Relaxed structures: HfZrNbS6

One point defect at a time was put into a sheet of HfZrNbS6: Hf vacancy; Nb-on-Zr antisite. The perfect cell has 36 atoms. Its lattice was held, and the atoms relaxed.

A sheet of HfZrNbS6, relaxed in r2SCAN:
36
Lattice="12.3699 0 0 -6.1849 10.7126 0 0 0 15.992" pbc="T T F"
S 2.015 0.019 6.525
S 8.2 0.019 6.525
S 5.161 1.736 6.525
S 11.345 1.736 6.525
S 2.101 3.601 6.525
S 8.286 3.601 6.525
S -1.077 5.376 6.525
S 5.108 5.376 6.525
S 2.068 7.092 6.525
S 8.253 7.092 6.525
S -0.991 8.958 6.525
S 5.194 8.958 6.525
Nb 0 0 7.996
Nb 6.185 0 7.996
Hf 3.092 1.785 7.996
Hf 9.277 1.785 7.996
Zr 0 3.571 7.996
Zr 6.185 3.571 7.996
Nb -3.092 5.356 7.996
Nb 3.092 5.356 7.996
Hf 0 7.142 7.996
Hf 6.185 7.142 7.996
Zr -3.092 8.927 7.996
Zr 3.092 8.927 7.996
S 4.169 0.019 9.467
S 10.354 0.019 9.467
S 1.024 1.736 9.467
S 7.209 1.736 9.467
S 4.084 3.601 9.467
S 10.268 3.601 9.467
S 1.077 5.376 9.467
S 7.262 5.376 9.467
S -2.068 7.092 9.467
S 4.117 7.092 9.467
S 0.991 8.958 9.467
S 7.176 8.958 9.467

A sheet of HfZrNbS6, relaxed in PBEsol:
36
Lattice="12.1446 0 0 -6.0723 10.5176 0 0 0 15.992" pbc="T T F"
S 1.978 0.017 6.506
S 8.05 0.017 6.506
S 5.069 1.705 6.506
S 11.141 1.705 6.506
S 2.062 3.537 6.506
S 8.134 3.537 6.506
S -1.058 5.276 6.506
S 5.014 5.276 6.506
S 2.033 6.963 6.506
S 8.105 6.963 6.506
S -0.975 8.796 6.506
S 5.098 8.796 6.506
Nb 0 0 7.996
Nb 6.072 0 7.996
Hf 3.036 1.753 7.996
Hf 9.108 1.753 7.996
Zr 0 3.506 7.996
Zr 6.072 3.506 7.996
Nb -3.036 5.259 7.996
Nb 3.036 5.259 7.996
Hf 0 7.012 7.996
Hf 6.072 7.012 7.996
Zr -3.036 8.765 7.996
Zr 3.036 8.765 7.996
S 4.094 0.017 9.486
S 10.167 0.017 9.486
S 1.004 1.705 9.486
S 7.076 1.705 9.486
S 4.011 3.537 9.486
S 10.083 3.537 9.486
S 1.058 5.276 9.486
S 7.13 5.276 9.486
S -2.033 6.963 9.486
S 4.04 6.963 9.486
S 0.975 8.796 9.486
S 7.047 8.796 9.486

A neutral Hf vacancy in a sheet of HfZrNbS6, 36-atom cell, relaxed in r2SCAN:
35
Lattice="12.3699 0 0 -6.1849 10.7126 0 0 0 15.992" pbc="T T F"
S 8.232 0.029 6.544
S 5.251 1.711 6.536
S 11.364 1.727 6.534
S 2.078 3.692 6.536
S 5.091 5.364 6.534
S 2.044 7.115 6.544
S 5.186 8.925 6.544
S -0.993 8.978 6.534
S -4.237 10.666 6.536
S 8.281 3.627 6.557
S -1.096 5.358 6.557
S 8.278 7.084 6.557
Nb 0.178 0.103 7.996
Nb 6.007 0.103 7.996
Hf 9.277 1.718 7.996
Zr 0.05 3.542 7.996
Zr 6.135 3.542 7.996
Nb 3.092 5.15 7.996
Nb -3.092 5.356 7.996
Hf 0.058 7.175 7.996
Hf 6.127 7.175 7.996
Zr 3.092 8.927 7.996
Zr -3.092 8.985 7.996
S 10.322 0.029 9.448
S 10.274 3.627 9.435
S 7.281 5.358 9.435
S -2.093 7.084 9.435
S 4.141 7.115 9.448
S 0.999 8.925 9.448
S 0.934 1.711 9.456
S 7.191 1.727 9.458
S 4.107 3.692 9.456
S 1.094 5.364 9.458
S 7.178 8.978 9.458
S -1.948 10.666 9.456

A neutral Hf vacancy in a sheet of HfZrNbS6, 36-atom cell, relaxed in PBEsol:
35
Lattice="12.1446 0 0 -6.0723 10.5176 0 0 0 15.992" pbc="T T F"
S 8.083 0.029 6.524
S 5.135 1.679 6.53
S 11.154 1.698 6.516
S 2.05 3.607 6.53
S 8.123 3.561 6.536
S -1.073 5.254 6.536
S 5.002 5.268 6.516
S -4.014 6.961 6.536
S 2.006 6.986 6.524
S -0.975 8.811 6.516
S 5.092 8.762 6.524
S -4.149 10.49 6.53
Nb 0.158 0.091 7.996
Nb 5.914 0.091 7.996
Hf 9.108 1.699 7.996
Zr 0.048 3.478 7.996
Zr 6.024 3.478 7.996
Nb 3.036 5.076 7.996
Nb -3.036 5.259 7.996
Hf 0.047 7.039 7.996
Hf 6.025 7.039 7.996
Zr -3.036 8.82 7.996
Zr 3.036 8.765 7.996
S 10.134 0.029 9.468
S 0.937 1.679 9.462
S 7.063 1.698 9.476
S -2.05 3.561 9.456
S 4.022 3.607 9.462
S 1.07 5.268 9.476
S 7.145 5.254 9.456
S -2.059 6.961 9.456
S 4.066 6.986 9.468
S 0.98 8.762 9.468
S 7.047 8.811 9.476
S -1.923 10.49 9.462

A neutral Nb-on-Zr antisite in a sheet of HfZrNbS6, 36-atom cell, relaxed in r2SCAN:
36
Lattice="12.3699 0 0 -6.1849 10.7126 0 0 0 15.992" pbc="T T F"
S 1.992 0.043 6.533
S 8.197 0.018 6.547
S 5.163 1.734 6.547
S -1.031 1.811 6.48
S 2.04 3.558 6.48
S 8.318 3.61 6.533
S -1.009 5.344 6.48
S 2.06 7.06 6.533
S -0.991 8.961 6.547
S 5.081 5.356 6.559
S -4.086 7.079 6.559
S 5.19 8.991 6.559
Nb 6.185 0 7.996
Nb 0 0.219 7.996
Hf 3.055 1.807 7.996
Hf 9.315 1.807 7.996
Nb 0 3.571 7.996
Zr 6.185 3.618 7.996
Nb -2.903 5.247 7.996
Nb 2.903 5.247 7.996
Hf 0 7.098 7.996
Hf 6.185 7.142 7.996
Zr -3.133 8.904 7.996
Zr 3.133 8.904 7.996
S 4.173 0.018 9.445
S 7.206 1.734 9.445
S 7.289 5.356 9.433
S 4.086 7.079 9.433
S -5.19 8.991 9.433
S 0.991 8.961 9.445
S 10.378 0.043 9.459
S 1.031 1.811 9.512
S -2.04 3.558 9.512
S 4.051 3.61 9.459
S 1.009 5.344 9.512
S -2.06 7.06 9.459

A neutral Nb-on-Zr antisite in a sheet of HfZrNbS6, 36-atom cell, relaxed in PBEsol:
36
Lattice="12.1446 0 0 -6.0723 10.5176 0 0 0 15.992" pbc="T T F"
S 1.964 0.034 6.51
S 8.052 0.02 6.522
S 5.065 1.705 6.522
S -0.991 1.778 6.476
S 1.992 3.511 6.476
S 8.156 3.541 6.51
S -1 5.228 6.476
S 4.989 5.261 6.534
S 2.025 6.942 6.51
S 8.13 6.949 6.534
S -0.972 8.793 6.522
S 5.097 8.825 6.534
Nb 6.072 0 7.996
Nb 0 0.151 7.996
Hf 2.998 1.775 7.996
Hf 9.147 1.775 7.996
Nb 0 3.506 7.996
Zr 6.072 3.527 7.996
Nb -2.905 5.183 7.996
Nb 2.905 5.183 7.996
Hf 0 6.967 7.996
Hf 6.072 7.012 7.996
Zr -3.054 8.754 7.996
Zr 3.054 8.754 7.996
S 4.092 0.02 9.47
S 10.181 0.034 9.482
S 7.08 1.705 9.47
S 0.991 1.778 9.516
S -1.992 3.511 9.516
S 3.988 3.541 9.482
S 1 5.228 9.516
S 7.155 5.261 9.458
S -2.025 6.942 9.482
S 4.014 6.949 9.458
S 0.972 8.793 9.47
S 7.047 8.825 9.458
